Crystal record: CaCoZn3 (Pm-3m)

CaCoZn3 was modelled from BaCoZn3 (Pm-3m) by replacing Ba by Ca.

PBEsol: plane-wave DFT (VASP), gave the structure
SevenNet-l3i5: machine-learned potential, relaxed for itself

Computing times, on virtual CPUs of a shared Intel Xeon server
Method | k-points | One run
PBEsol (VASP) | 8×8×8 | not given
r2SCAN (VASP) | 8×8×8 | not given
SevenNet-l3i5 | n/a | under 1 s on 1 CPU
PBEsol+DMFT (w2dynamics) | 14×14×14 | 5 min on 8 CPUs
One run is the wall time to compute the 5-atom cell from scratch, at fixed geometry with those k-points, plus any analysis of its bands, orbitals and charges, which differs between methods. DMFT's k-points and times are for primitive cells, which can have fewer atoms, and one run covers its bands and all the iterations of its loop.

A machine-learned potential finds that this structure, once disturbed, distorts and gains at least 54 meV per atom. The properties listed below are for a state with no moment on Co. The density of states is a broadened average over interpolated bands, and can be 20% or more from the value at the Fermi level itself.

The crystal is cubic (Pm-3m). Its primitive cell in extended XYZ format, in Å:
5
Lattice="4.5302 0 0 0 4.5302 0 0 0 4.5302" pbc="T T T"
Co 2.265 2.265 2.265
Zn 0 2.265 2.265
Zn 2.265 0 2.265
Zn 2.265 2.265 0
Ca 0 0 0

At 0 K, SevenNet-l3i5 finds it unstable, with imaginary vibration at the zone centre (down to 65i cm⁻¹).

Formation energy (eV/atom): PBEsol gives −0.051, SevenNet-l3i5 gives −0.064
Volume per atom (Å³): PBEsol gives 18.59, SevenNet-l3i5 gives 19.34
Bulk modulus (GPa): SevenNet-l3i5 gives 65
Density of states at E_F (states/eV per atom): PBEsol gives 0.44

It has no band gap in PBEsol, and the states at the Fermi level are mainly Co d and Zn p. Dynamical mean-field theory (PBEsol+DMFT in w2dynamics; U = 7.3 eV and J = 0.88 eV on Co d) describes the paramagnet at 600 K. Such results depend on U and J. The paramagnet is a Fermi liquid. It has a mass enhancement of 1.1 and no large unscreened d moment.